MgAgZn2Se4 (P1)

This crystal was derived from MgAgZn2Se4 (I-42m) by rearranging the Zn and Ag atoms into a pattern of space group P1.

How was it computed?
r2SCAN: meta-GGA DFT (our DFT code), gave the structure
HSE06: hybrid DFT (our DFT code), at the r2SCAN geometry
PBEsol: plane-wave DFT (our DFT code), relaxed for itself
SevenNet-l3i5: machine-learned potential, relaxed for itself

Computing times, on virtual CPUs of a shared AMD EPYC server
Method | k-points | One run
r2SCAN (our DFT code) | 5×5×4 | 3.8 min on 2 CPUs
r2SCAN (VASP) | 5×5×4 | not given
PBEsol (our DFT code) | 5×5×4 | 3.8 min on 2 CPUs
r2SCAN+SOC (our DFT code) | 5×5×4 | 2.9 min on 8 CPUs
HSE06 (our DFT code) | 5×5×4 | 5.7 min on 12 CPUs
SevenNet-l3i5 | n/a | under 1 s on 1 CPU
One run is the wall time to compute the 16-atom cell from scratch, at fixed geometry with those k-points, plus any analysis of its bands, orbitals and charges, which differs between methods.

HSE06 tends to make a metal's bands too wide and its moments too large, so a GGA is often nearer to measurement. The density of states is a broadened average over interpolated bands, and can be 20% or more from the value at the Fermi level itself.

Where are the atoms?
The crystal is triclinic (P1). Its primitive cell in POSCAR format:
MgAgZn2Se4
1.0
-2.84 2.8514 5.8069
2.9413 -2.9369 5.8921
5.7744 5.7814 0.0072
Mg Zn Ag Se
2 4 2 8
Direct
0.5014 0.4954 0.0031
0.0016 0.0011 0.4979
0.9983 0.4995 0.2448
0.5009 0.0015 0.7529
0.5012 0.0005 0.2477
0.003 0.9985 0.004
0.0025 0.4963 0.7492
0.5017 0.4978 0.5017
0.117 0.6369 0.0094
0.6156 0.1125 0.5002
0.1274 0.1342 0.2417
0.618 0.6412 0.7524
0.6309 0.117 0.0002
0.1171 0.6215 0.4871
0.6305 0.637 0.248
0.133 0.1092 0.7596

What does the calculation predict?
Method | Formation energy (eV/atom) | Volume per atom (Å³) | Density of states within 0.4 eV of E_F (states/eV per atom)
r2SCAN | −0.726 | 24.44 | 0.42
HSE06 | n/a | n/a | 0.35
PBEsol | −0.565 | 23.96 | 0.41
SevenNet-l3i5 | −0.604 | 25.19 | n/a

It has no band gap in r2SCAN, and the states at the Fermi level are mainly Se p. It has none in HSE06 either.

What is known of its stability?
In r2SCAN another ordering, of space group Ama2, lies 5 meV/atom lower.